Relaxed structures: HfSn3S8

The amount of As in HfSn3S8 was varied, by putting it in place of one S atom (site 2 of 4) in cells of 24 and 12 atoms. In each cell the atoms and the lattice relaxed.

As substituting for S (site 2 of 4) in HfSn3S8 (P2/m), 6.25% As, spin-polarized, relaxed in PBE+D3(BJ) (VASP):
24
Lattice="-7.2558 0 0 -3.6279 6.3571 0.0115 3.6279 0.1401 -11.7272" pbc="T T T"
Sn -3.628 0.16 -11.699
Sn -5.418 3.305 -11.667
Sn -1.838 3.305 -11.667
Sn -3.628 6.492 -11.708
S -1.789 1.177 -10.176
S 1.789 1.177 -10.176
S -3.628 4.41 -10.167
S 0 4.38 -10.235
S -3.628 2.19 -7.336
S 0 2.197 -7.338
S -5.445 5.428 -7.329
S -1.811 5.428 -7.329
Hf -3.628 0.074 -5.874
Hf 0 0.074 -5.88
Sn -5.441 3.257 -5.867
Sn -1.815 3.257 -5.867
S -5.445 1.078 -4.404
S -1.81 1.078 -4.404
S -7.256 4.321 -4.392
S -3.628 4.317 -4.392
As -7.256 2.103 -1.738
S -3.628 2.11 -1.47
S -9.063 5.286 -1.469
S -5.449 5.286 -1.469

As substituting for S (site 2 of 4) in HfSn3S8 (P2/m), 12.5% As, spin-polarized, relaxed in PBE+D3(BJ) (VASP):
12
Lattice="-3.5966 0 0 0 -6.39 -0.0096 0 -0.1455 11.7925" pbc="T T T"
Sn 0 -6.375 -0.001
Sn -1.798 -3.205 0.132
S -1.798 -5.352 1.582
S 0 -2.076 1.566
S 0 -4.331 4.406
S -1.798 -1.075 4.409
Hf 0 -6.46 5.861
Sn -1.798 -3.256 5.874
S -1.798 -5.445 7.344
S 0 -2.184 7.35
As 0 -4.43 10.046
S -1.798 -1.266 10.325
